Relaxed structures: Ir3Rh

Shear strain was applied to Ir3Rh between [100] and [010]. The strain is the decrease of the right angle between them, in hundredths of a radian. Indices refer to the conventional cell of the ordered crystal (C2/m). On the cubic axes of the simpler crystal in which Rh and Ir aren't told apart, [010] is of the type <110> and [100] is of the type <332>. Only the atoms relaxed in the strained cells.

Ir3Rh (C2/m), +1.12% shear strain between [100] and [010], relaxed in PBEsol (VASP):
{"group": "P-1", "cell": {"a": 2.702, "b": 4.663, "c": 4.675, "alpha": 99.55, "beta": 90.11, "gamma": 106.2}, "sites": [["Ir", "1b", 0, 0, 0.5], ["Ir", "2i", 0.2519, 0.5029, 0.2512], ["Rh", "1d", 0.5, 0, 0]]}

Ir3Rh (C2/m), +2.25% shear strain between [100] and [010], relaxed in PBEsol (VASP):
{"group": "P-1", "cell": {"a": 2.702, "b": 4.649, "c": 4.675, "alpha": 99.54, "beta": 90.22, "gamma": 105.6}, "sites": [["Ir", "1b", 0, 0, 0.5], ["Ir", "2i", 0.2524, 0.5029, 0.2511], ["Rh", "1d", 0.5, 0, 0]]}

Ir3Rh (C2/m), +3.38% shear strain between [100] and [010], relaxed in PBEsol (VASP):
{"group": "P-1", "cell": {"a": 2.702, "b": 4.635, "c": 4.675, "alpha": 99.54, "beta": 90.34, "gamma": 105.0}, "sites": [["Ir", "1b", 0, 0, 0.5], ["Ir", "2i", 0.253, 0.5029, 0.2511], ["Rh", "1d", 0.5, 0, 0]]}
